Relaxed structures: LaBiFe2O6

In LaBiFe2O6, every Fe atom was replaced by Al, Ti or Ru. Each began in the structure of LaBiFe2O6, and the atoms and the lattice relaxed within its symmetry.

LaBiAl2O6 (P4/mmm), unstable to distortion according to a learned potential, relaxed in PBEsol (VASP):
{"group": "P4/mmm", "cell": {"a": 3.764, "c": 7.518}, "sites": [["Al", "2h", 0.5, 0.5, 0.2487], ["Bi", "1a", 0, 0, 0], ["La", "1b", 0, 0, 0.5], ["O", "1c", 0.5, 0.5, 0], ["O", "1d", 0.5, 0.5, 0.5], ["O", "4i", 0, 0.5, 0.2505]]}

LaBiTi2O6 (P4/mmm), unstable to distortion according to a learned potential, relaxed in PBEsol (VASP):
{"group": "P4/mmm", "cell": {"a": 3.906, "c": 7.933}, "sites": [["Bi", "1a", 0, 0, 0], ["La", "1b", 0, 0, 0.5], ["O", "1c", 0.5, 0.5, 0], ["O", "1d", 0.5, 0.5, 0.5], ["O", "4i", 0, 0.5, 0.2698], ["Ti", "2h", 0.5, 0.5, 0.2529]]}

LaBiAl2O6 (P4/mmm), held on the lattice of LaBiFe2O6, relaxed in PBEsol (VASP):
{"group": "P4/mmm", "cell": {"a": 3.807, "c": 7.612}, "sites": [["Al", "2h", 0.5, 0.5, 0.2487], ["Bi", "1a", 0, 0, 0], ["La", "1b", 0, 0, 0.5], ["O", "1c", 0.5, 0.5, 0], ["O", "1d", 0.5, 0.5, 0.5], ["O", "4i", 0, 0.5, 0.2507]]}
